Relaxed structures: Ti6C3O2

In Ti6C3O2, a fraction x of the O atoms was replaced by S. Every composition used one cell of 11 atoms with 2 of these sites, and the atoms and the lattice relaxed.

Ti6C3O2 (C2/m), relaxed in PBEsol (our DFT code):
{"group": "C2/m", "cell": {"a": 5.225, "b": 9.035, "c": 5.211, "beta": 109.5}, "sites": [["C", "2a", 0, 0, 0], ["C", "4g", 0, 0.3342, 0], ["O", "4h", 0, 0.1662, 0.5], ["Ti", "4i", 0.2442, 0, 0.7689], ["Ti", "8j", 0.2406, 0.173, 0.2397]]}

Ti6C3O2 (C2/m), relaxed in HSE06 (our DFT code):
{"group": "C2/m", "cell": {"a": 5.233, "b": 9.059, "c": 5.221, "beta": 109.55}, "sites": [["C", "2a", 0, 0, 0], ["C", "4g", 0, 0.3338, 0], ["O", "4h", 0, 0.1659, 0.5], ["Ti", "4i", 0.246, 0, 0.7714], ["Ti", "8j", 0.2402, 0.1724, 0.2371]]}

Ti6C3O2 (C2/m), relaxed in BLYP (SIESTA):
{"group": "C2/m", "cell": {"a": 5.351, "b": 9.254, "c": 5.342, "beta": 109.48}, "sites": [["C", "2a", 0, 0, 0], ["C", "4g", 0, 0.3343, 0], ["O", "4h", 0, 0.1662, 0.5], ["Ti", "4i", 0.2464, 0, 0.7727], ["Ti", "8j", 0.2397, 0.1725, 0.2367]]}

Ti6C3SO (C2), relaxed in PBEsol (our DFT code):
{"group": "C2", "cell": {"a": 5.345, "b": 9.246, "c": 5.488, "beta": 108.88}, "sites": [["C", "2a", 0, 0.0027, 0], ["C", "2a", 0, 0.3314, 0], ["C", "2a", 0, 0.6657, 0], ["O", "2b", 0, 0.8327, 0.5], ["S", "2b", 0, 0.1642, 0.5], ["Ti", "4c", 0.2257, 0.8323, 0.2257], ["Ti", "4c", 0.2448, 0.4945, 0.211], ["Ti", "4c", 0.2459, 0.1748, 0.2219]]}

Ti6C3SO (C2), relaxed in HSE06 (our DFT code):
{"group": "C2", "cell": {"a": 5.354, "b": 9.281, "c": 5.503, "beta": 108.92}, "sites": [["C", "2a", 0, 0.0024, 0], ["C", "2a", 0, 0.3312, 0], ["C", "2a", 0, 0.6662, 0], ["O", "2b", 0, 0.8325, 0.5], ["S", "2b", 0, 0.1642, 0.5], ["Ti", "4c", 0.2255, 0.8326, 0.2232], ["Ti", "4c", 0.2432, 0.4952, 0.208], ["Ti", "4c", 0.2446, 0.174, 0.2192]]}

Ti6C3SO (C2), relaxed in BLYP (SIESTA):
{"group": "C2", "cell": {"a": 5.482, "b": 9.478, "c": 5.643, "beta": 108.75}, "sites": [["C", "2a", 0, 0.0025, 0], ["C", "2a", 0, 0.3318, 0], ["C", "2a", 0, 0.6656, 0], ["O", "2b", 0, 0.8318, 0.5], ["S", "2b", 0, 0.1638, 0.5], ["Ti", "4c", 0.2235, 0.8326, 0.2231], ["Ti", "4c", 0.2422, 0.4948, 0.2059], ["Ti", "4c", 0.2439, 0.1749, 0.2167]]}

Ti6C3S2 (C2/m), relaxed in PBEsol (our DFT code):
{"group": "C2/m", "cell": {"a": 5.433, "b": 9.399, "c": 5.815, "beta": 108.21}, "sites": [["C", "2a", 0, 0, 0], ["C", "4g", 0, 0.3325, 0], ["S", "4h", 0, 0.1646, 0.5], ["Ti", "4i", 0.2385, 0.5, 0.1941], ["Ti", "8j", 0.2308, 0.1707, 0.2045]]}

Ti6C3S2 (C2/m), relaxed in HSE06 (our DFT code):
{"group": "C2/m", "cell": {"a": 5.446, "b": 9.431, "c": 5.837, "beta": 108.24}, "sites": [["C", "2a", 0, 0, 0], ["C", "4g", 0, 0.3318, 0], ["S", "4h", 0, 0.1649, 0.5], ["Ti", "4i", 0.237, 0.5, 0.1915], ["Ti", "8j", 0.2302, 0.17, 0.202]]}

Ti6C3S2 (C2/m), relaxed in BLYP (SIESTA):
{"group": "C2/m", "cell": {"a": 5.577, "b": 9.65, "c": 6.002, "beta": 108.13}, "sites": [["C", "2a", 0, 0, 0], ["C", "4g", 0, 0.3326, 0], ["S", "4h", 0, 0.1649, 0.5], ["Ti", "4i", 0.2366, 0.5, 0.1887], ["Ti", "8j", 0.2288, 0.1705, 0.1992]]}
